Relaxed structures: NaGaO2

Biaxial strain was applied to NaGaO2 in the (100) plane. Positive strain is tensile. Indices refer to the conventional cell of the ordered crystal (I-42d). The atoms and the rest of the lattice relaxed, so that the only stress is the imposed one.

NaGaO2 (I-42d), relaxed in LDA (VASP):
{"group": "I-42d", "cell": {"a": 5.12, "c": 7.563}, "sites": [["Ga", "4b", 0, 0, 0.5], ["Na", "4a", 0, 0, 0], ["O", "8d", 0.1801, 0.75, 0.625]]}

NaGaO2 (I-42d), -1% biaxial strain in the (100) plane, relaxed in r2SCAN (our DFT code):
{"group": "I2_12_12_1", "cell": {"a": 5.122, "b": 5.212, "c": 7.591}, "sites": [["Ga", "4c", 0, 0.25, 0.1257], ["Na", "4c", 0, 0.25, 0.6241], ["O", "4a", 0.1773, 0.5, 0.25], ["O", "4b", 0.25, 0.0731, 0]]}

NaGaO2 (I-42d), -1% biaxial strain in the (100) plane, relaxed in PBEsol (our DFT code):
{"group": "I2_12_12_1", "cell": {"a": 5.126, "b": 5.216, "c": 7.64}, "sites": [["Ga", "4c", 0, 0.25, 0.1256], ["Na", "4c", 0, 0.25, 0.6242], ["O", "4a", 0.178, 0.5, 0.25], ["O", "4b", 0.25, 0.0723, 0]]}

NaGaO2 (I-42d), -1% biaxial strain in the (100) plane, relaxed in LDA (VASP):
{"group": "I2_12_12_1", "cell": {"a": 5.069, "b": 5.16, "c": 7.486}, "sites": [["Ga", "4c", 0, 0.25, 0.1257], ["Na", "4c", 0, 0.25, 0.624], ["O", "4a", 0.1818, 0.5, 0.25], ["O", "4b", 0.25, 0.0686, 0]]}

NaGaO2 (I-42d), -2% biaxial strain in the (100) plane, relaxed in r2SCAN (our DFT code):
{"group": "I2_12_12_1", "cell": {"a": 5.07, "b": 5.249, "c": 7.514}, "sites": [["Ga", "4c", 0, 0.25, 0.1264], ["Na", "4c", 0, 0.25, 0.6231], ["O", "4a", 0.1791, 0.5, 0.25], ["O", "4b", 0.25, 0.0718, 0]]}

NaGaO2 (I-42d), -2% biaxial strain in the (100) plane, relaxed in PBEsol (our DFT code):
{"group": "I2_12_12_1", "cell": {"a": 5.074, "b": 5.254, "c": 7.563}, "sites": [["Ga", "4c", 0, 0.25, 0.1263], ["Na", "4c", 0, 0.25, 0.6232], ["O", "4a", 0.1798, 0.5, 0.25], ["O", "4b", 0.25, 0.0711, 0]]}

NaGaO2 (I-42d), -2% biaxial strain in the (100) plane, relaxed in LDA (VASP):
{"group": "I2_12_12_1", "cell": {"a": 5.018, "b": 5.199, "c": 7.41}, "sites": [["Ga", "4c", 0, 0.25, 0.1265], ["Na", "4c", 0, 0.25, 0.623], ["O", "4a", 0.1836, 0.5, 0.25], ["O", "4b", 0.25, 0.0675, 0]]}

NaGaO2 (I-42d), -3% biaxial strain in the (100) plane, relaxed in r2SCAN (our DFT code):
{"group": "I2_12_12_1", "cell": {"a": 5.019, "b": 5.286, "c": 7.438}, "sites": [["Ga", "4c", 0, 0.25, 0.1271], ["Na", "4c", 0, 0.25, 0.6219], ["O", "4a", 0.181, 0.5, 0.25], ["O", "4b", 0.25, 0.0706, 0]]}

NaGaO2 (I-42d), -3% biaxial strain in the (100) plane, relaxed in PBEsol (our DFT code):
{"group": "I2_12_12_1", "cell": {"a": 5.022, "b": 5.291, "c": 7.486}, "sites": [["Ga", "4c", 0, 0.25, 0.127], ["Na", "4c", 0, 0.25, 0.6222], ["O", "4a", 0.1816, 0.5, 0.25], ["O", "4b", 0.25, 0.0699, 0]]}

NaGaO2 (I-42d), -3% biaxial strain in the (100) plane, relaxed in LDA (VASP):
{"group": "I2_12_12_1", "cell": {"a": 4.967, "b": 5.238, "c": 7.334}, "sites": [["Ga", "4c", 0, 0.25, 0.1273], ["Na", "4c", 0, 0.25, 0.6218], ["O", "4a", 0.1853, 0.5, 0.25], ["O", "4b", 0.25, 0.0664, 0]]}

NaGaO2 (I-42d), -3% biaxial strain in the (100) plane, other dimensions held, relaxed in r2SCAN (our DFT code):
{"group": "I2_12_12_1", "cell": {"a": 5.019, "b": 5.174, "c": 7.438}, "sites": [["Ga", "4c", 0, 0.25, 0.1263], ["Na", "4c", 0, 0.25, 0.623], ["O", "4a", 0.1838, 0.5, 0.25], ["O", "4b", 0.25, 0.0672, 0]]}

NaGaO2 (I-42d), -3% biaxial strain in the (100) plane, other dimensions held, relaxed in PBEsol (our DFT code):
{"group": "I2_12_12_1", "cell": {"a": 5.022, "b": 5.177, "c": 7.486}, "sites": [["Ga", "4c", 0, 0.25, 0.1262], ["Na", "4c", 0, 0.25, 0.6231], ["O", "4a", 0.1845, 0.5, 0.25], ["O", "4b", 0.25, 0.0665, 0]]}

NaGaO2 (I-42d), -3% biaxial strain in the (100) plane, other dimensions held, relaxed in LDA (VASP):
{"group": "I2_12_12_1", "cell": {"a": 4.967, "b": 5.12, "c": 7.334}, "sites": [["Ga", "4c", 0, 0.25, 0.1263], ["Na", "4c", 0, 0.25, 0.623], ["O", "4a", 0.1882, 0.5, 0.25], ["O", "4b", 0.25, 0.0629, 0]]}
